Y3PSbAs (Pmmn)

Y3PSbAs was built from Y3PSb2 (I4/mmm) by making a 2 + 2 superlattice of Sb and As (100) planes ({110} on the underlying cubic axes).

Method
We optimised the atoms and lattice with plane-wave r2SCAN in our DFT code, keeping the symmetry. For comparison we relaxed it with PBEsol (our DFT code) and the machine-learned potential PET-OMAD-S.

Computing times, on virtual CPUs of a shared AMD EPYC server
Method | k-points | One run
r2SCAN (our DFT code) | 8×4×2 | 2.9 min on 2 CPUs
r2SCAN (VASP) | 8×4×2 | not given
PBEsol (our DFT code) | 8×4×2 | 2 min on 2 CPUs
MS1 (VASP) | 8×4×2 | not given
HSE06 (our DFT code) | 8×4×2 | 2.1 min on 16 CPUs
PET-OMAD-S | n/a | under 1 s on 1 CPU
One run is the wall time to compute the 24-atom cell from scratch, at fixed geometry with those k-points, plus any analysis of its bands, orbitals and charges, which differs between methods.

The formation energy's elemental references include orthorhombic P. The density of states is a broadened average over interpolated bands, and can be 20% or more from the value at the Fermi level itself. A review of the runs doubts the density of states, as the k-mesh, or the interpolation on it, may be too coarse.

Properties
Property | Method and value
Formation energy (eV/atom) | r2SCAN gives −1.672, PBEsol gives −1.455, PET-OMAD-S gives −1.459
Volume per atom (Å³) | r2SCAN gives 25.81, PBEsol gives 24.75, PET-OMAD-S gives 24.73
Bulk modulus (GPa) | PET-OMAD-S gives 74
Density of states within 0.4 eV of E_F (states/eV per atom) | r2SCAN gives 0.10, PBEsol gives 0.14

It has no band gap in r2SCAN, and the states at the Fermi level are mainly Y d and Sb p. It has none in HSE06 either.

Stability
At 0 K, PBEsol finds no imaginary vibration at the zone centre.

Structure
The crystal is orthorhombic (Pmmn). Its primitive cell in fractional coordinates:
a, b, c = 4.167, 8.386, 17.73 Å; α, β, γ = 90°, 90°, 90°
P 0 0.9995 0.5
P 0 0.5047 0.5
P 0.5 0.2453 0
P 0.5 0.7505 0
Y 0 0.9948 0
Y 0 0.5004 0
Y 0.5 0.2496 0.5
Y 0.5 0.7552 0.5
Y 0 0.989 0.3372
Y 0 0.515 0.3422
Y 0.5 0.235 0.8422
Y 0.5 0.761 0.8372
Y 0 0.989 0.6628
Y 0 0.515 0.6578
Y 0.5 0.235 0.1578
Y 0.5 0.761 0.1628
As 0 0.9973 0.1658
As 0.5 0.7527 0.6658
As 0 0.9973 0.8342
As 0.5 0.7527 0.3342
Sb 0 0.4987 0.169
Sb 0.5 0.2513 0.669
Sb 0 0.4987 0.831
Sb 0.5 0.2513 0.331